Relaxed structures: SrTiO3

In SrTiO3, every Ti atom was replaced by Mn or Pb. Each began in the structure of SrTiO3, and the atoms and the lattice relaxed within its symmetry.

SrTiO3 (R-3c), relaxed in HSE06 (our DFT code):
{"group": "R-3c", "cell": {"a": 5.508, "c": 13.483}, "sites": [["O", "18e", 0, 0.486, 0.25], ["Sr", "6a", 0, 0, 0.25], ["Ti", "6b", 0, 0, 0]]}

SrTiO3 (R-3c), relaxed in AM05 (Quantum ESPRESSO):
{"group": "R-3c", "cell": {"a": 5.519, "c": 13.485}, "sites": [["O", "18e", 0, 0.4746, 0.25], ["Sr", "6a", 0, 0, 0.25], ["Ti", "6b", 0, 0, 0]]}

SrTiO3 (R-3c), relaxed in LAK (VASP):
{"group": "R-3c", "cell": {"a": 5.58, "c": 13.654}, "sites": [["O", "18e", 0, 0.4822, 0.25], ["Sr", "6a", 0, 0, 0.25], ["Ti", "6b", 0, 0, 0]]}

SrTiO3 (R-3c), relaxed in MS-B86bl (VASP):
{"group": "R-3c", "cell": {"a": 5.579, "c": 13.656}, "sites": [["O", "18e", 0, 0.4852, 0.25], ["Sr", "6a", 0, 0, 0.25], ["Ti", "6b", 0, 0, 0]]}

SrMnO3 (R-3c), spin-polarized, not the ground state, relaxed in HSE06 (our DFT code):
{"group": "R-3c", "cell": {"a": 5.359, "c": 13.107}, "sites": [["Mn", "6b", 0, 0, 0], ["O", "18e", 0, 0.4846, 0.25], ["Sr", "6a", 0, 0, 0.25]]}

SrMnO3 (R-3c), spin-polarized, not the ground state, relaxed in PBEsol (our DFT code):
{"group": "R-3c", "cell": {"a": 5.367, "c": 13.03}, "sites": [["Mn", "6b", 0, 0, 0], ["O", "18e", 0, 0.4669, 0.25], ["Sr", "6a", 0, 0, 0.25]]}

SrMnO3 (R-3c), spin-polarized, not the ground state, relaxed in r2SCAN (our DFT code):
{"group": "R-3c", "cell": {"a": 5.384, "c": 13.131}, "sites": [["Mn", "6b", 0, 0, 0], ["O", "18e", 0, 0.4763, 0.25], ["Sr", "6a", 0, 0, 0.25]]}

SrMnO3 (R-3c), spin-polarized, not the ground state, relaxed in AM05 (Quantum ESPRESSO):
{"group": "R-3c", "cell": {"a": 5.384, "c": 13.069}, "sites": [["Mn", "6b", 0, 0, 0], ["O", "18e", 0, 0.4661, 0.25], ["Sr", "6a", 0, 0, 0.25]]}

SrMnO3 (R-3c), spin-polarized, not the ground state, relaxed in LAK (VASP):
{"group": "R-3c", "cell": {"a": 5.447, "c": 13.306}, "sites": [["Mn", "6b", 0, 0, 0], ["O", "18e", 0, 0.4799, 0.25], ["Sr", "6a", 0, 0, 0.25]]}

SrMnO3 (R-3c), spin-polarized, not the ground state, relaxed in MS-B86bl (VASP):
{"group": "R-3c", "cell": {"a": 5.434, "c": 13.252}, "sites": [["Mn", "6b", 0, 0, 0], ["O", "18e", 0, 0.4756, 0.25], ["Sr", "6a", 0, 0, 0.25]]}

SrPbO3 (R-3c), unstable to distortion according to a learned potential, relaxed in PBEsol (our DFT code):
{"group": "R-3c", "cell": {"a": 5.998, "c": 14.219}, "sites": [["O", "18e", 0, 0.4089, 0.25], ["Pb", "6b", 0, 0, 0], ["Sr", "6a", 0, 0, 0.25]]}

SrPbO3 (R-3c), unstable to distortion according to a learned potential, relaxed in r2SCAN (our DFT code):
{"group": "R-3c", "cell": {"a": 5.997, "c": 14.275}, "sites": [["O", "18e", 0, 0.4135, 0.25], ["Pb", "6b", 0, 0, 0], ["Sr", "6a", 0, 0, 0.25]]}

SrPbO3 (R-3c), unstable to distortion according to a learned potential, relaxed in AM05 (Quantum ESPRESSO):
{"group": "R-3c", "cell": {"a": 6.008, "c": 14.284}, "sites": [["O", "18e", 0, 0.4098, 0.25], ["Pb", "6b", 0, 0, 0], ["Sr", "6a", 0, 0, 0.25]]}

SrPbO3 (R-3c), unstable to distortion according to a learned potential, relaxed in LAK (VASP):
{"group": "R-3c", "cell": {"a": 6.068, "c": 14.402}, "sites": [["O", "18e", 0, 0.4113, 0.25], ["Pb", "6b", 0, 0, 0], ["Sr", "6a", 0, 0, 0.25]]}

SrPbO3 (R-3c), unstable to distortion according to a learned potential, relaxed in MS-B86bl (VASP):
{"group": "R-3c", "cell": {"a": 6.078, "c": 14.494}, "sites": [["O", "18e", 0, 0.4117, 0.25], ["Pb", "6b", 0, 0, 0], ["Sr", "6a", 0, 0, 0.25]]}

SrPbO3 (R-3c), unstable to distortion according to a learned potential, relaxed in HISS (our DFT code):
{"group": "R-3c", "cell": {"a": 5.909, "c": 14.176}, "sites": [["O", "18e", 0, 0.4191, 0.25], ["Pb", "6b", 0, 0, 0], ["Sr", "6a", 0, 0, 0.25]]}

SrPbO3 (R-3c), held on the lattice of SrTiO3, relaxed in HSE06 (our DFT code):
{"group": "R-3c", "cell": {"a": 5.508, "c": 13.482}, "sites": [["O", "18e", 0, 0.4122, 0.25], ["Pb", "6b", 0, 0, 0], ["Sr", "6a", 0, 0, 0.25]]}

SrPbO3 (R-3c), held on the lattice of SrTiO3, relaxed in PBEsol (our DFT code):
{"group": "R-3c", "cell": {"a": 5.505, "c": 13.444}, "sites": [["O", "18e", 0, 0.4086, 0.25], ["Pb", "6b", 0, 0, 0], ["Sr", "6a", 0, 0, 0.25]]}

SrPbO3 (R-3c), held on the lattice of SrTiO3, relaxed in r2SCAN (our DFT code):
{"group": "R-3c", "cell": {"a": 5.526, "c": 13.518}, "sites": [["O", "18e", 0, 0.4121, 0.25], ["Pb", "6b", 0, 0, 0], ["Sr", "6a", 0, 0, 0.25]]}

SrPbO3 (R-3c), held on the lattice of SrTiO3, relaxed in AM05 (Quantum ESPRESSO):
{"group": "R-3c", "cell": {"a": 5.519, "c": 13.485}, "sites": [["O", "18e", 0, 0.4096, 0.25], ["Pb", "6b", 0, 0, 0], ["Sr", "6a", 0, 0, 0.25]]}

SrPbO3 (R-3c), held on the lattice of SrTiO3, relaxed in LAK (VASP):
{"group": "R-3c", "cell": {"a": 5.579, "c": 13.655}, "sites": [["O", "18e", 0, 0.4102, 0.25], ["Pb", "6b", 0, 0, 0], ["Sr", "6a", 0, 0, 0.25]]}

SrPbO3 (R-3c), held on the lattice of SrTiO3, relaxed in MS-B86bl (VASP):
{"group": "R-3c", "cell": {"a": 5.579, "c": 13.658}, "sites": [["O", "18e", 0, 0.4112, 0.25], ["Pb", "6b", 0, 0, 0], ["Sr", "6a", 0, 0, 0.25]]}

SrPbO3 (R-3c), held on the lattice of SrTiO3, relaxed in HISS (our DFT code):
{"group": "R-3c", "cell": {"a": 5.485, "c": 13.431}, "sites": [["O", "18e", 0, 0.4146, 0.25], ["Pb", "6b", 0, 0, 0], ["Sr", "6a", 0, 0, 0.25]]}
